Relaxed structures: Pt2Si

In Pt2Si, every Pt atom was replaced by Co or Ir. Each began in the structure of Pt2Si, and the atoms and the lattice relaxed within its symmetry.

Pt2Si (I4/mmm), relaxed in SCAN (VASP):
{"group": "I4/mmm", "cell": {"a": 3.9, "c": 5.894}, "sites": [["Pt", "4d", 0, 0.5, 0.25], ["Si", "2a", 0, 0, 0]]}

Co2Si (Fm-3m), spin-polarized, relaxed in MS-B86bl (VASP):
{"group": "Fm-3m", "cell": {"a": 5.222}, "sites": [["Co", "8c", 0.25, 0.25, 0.25], ["Si", "4a", 0, 0, 0]]}

Co2Si (started in Fm-3m), spin-polarized, relaxed in SCAN (VASP):
{"group": "I4/mmm", "cell": {"a": 3.668, "c": 5.191}, "sites": [["Co", "4d", 0, 0.5, 0.25], ["Si", "2a", 0, 0, 0]]}

Co2Si (Fm-3m), spin-polarized, relaxed in HSE06 (our DFT code):
{"group": "Fm-3m", "cell": {"a": 5.212}, "sites": [["Co", "8c", 0.25, 0.25, 0.25], ["Si", "4a", 0, 0, 0]]}

Co2Si (started in Fm-3m), spin-polarized, relaxed in HSEsol (our DFT code):
{"group": "I4/mmm", "cell": {"a": 3.653, "c": 5.168}, "sites": [["Co", "4d", 0, 0.5, 0.25], ["Si", "2a", 0, 0, 0]]}

Ir2Si (Fm-3m), relaxed in AM05 (VASP):
{"group": "Fm-3m", "cell": {"a": 5.59}, "sites": [["Ir", "8c", 0.25, 0.25, 0.25], ["Si", "4a", 0, 0, 0]]}

Ir2Si (Fm-3m), relaxed in MS-B86bl (VASP):
{"group": "Fm-3m", "cell": {"a": 5.598}, "sites": [["Ir", "8c", 0.25, 0.25, 0.25], ["Si", "4a", 0, 0, 0]]}

Ir2Si (Fm-3m), relaxed in SCAN (VASP):
{"group": "Fm-3m", "cell": {"a": 5.556}, "sites": [["Ir", "8c", 0.25, 0.25, 0.25], ["Si", "4a", 0, 0, 0]]}

Ir2Si (Fm-3m), relaxed in HSEsol (our DFT code):
{"group": "Fm-3m", "cell": {"a": 5.561}, "sites": [["Ir", "8c", 0.25, 0.25, 0.25], ["Si", "4a", 0, 0, 0]]}

Ir2Si (I4/mmm), held on the lattice of Pt2Si, relaxed in MS-B86bl (VASP):
{"group": "I4/mmm", "cell": {"a": 3.93, "c": 5.933}, "sites": [["Ir", "4d", 0, 0.5, 0.25], ["Si", "2a", 0, 0, 0]]}

Ir2Si (I4/mmm), held on the lattice of Pt2Si, relaxed in SCAN (VASP):
{"group": "I4/mmm", "cell": {"a": 3.899, "c": 5.893}, "sites": [["Ir", "4d", 0, 0.5, 0.25], ["Si", "2a", 0, 0, 0]]}

Ir2Si (I4/mmm), held on the lattice of Pt2Si, relaxed in HSE06 (our DFT code):
{"group": "I4/mmm", "cell": {"a": 3.931, "c": 5.952}, "sites": [["Ir", "4d", 0, 0.5, 0.25], ["Si", "2a", 0, 0, 0]]}

Ir2Si (I4/mmm), held on the lattice of Pt2Si, relaxed in HSEsol (our DFT code):
{"group": "I4/mmm", "cell": {"a": 3.908, "c": 5.908}, "sites": [["Ir", "4d", 0, 0.5, 0.25], ["Si", "2a", 0, 0, 0]]}

Ir2Si (I4/mmm), held on the lattice of Pt2Si, relaxed in LDA (SIESTA):
{"group": "I4/mmm", "cell": {"a": 3.901, "c": 5.927}, "sites": [["Ir", "4d", 0, 0.5, 0.25], ["Si", "2a", 0, 0, 0]]}
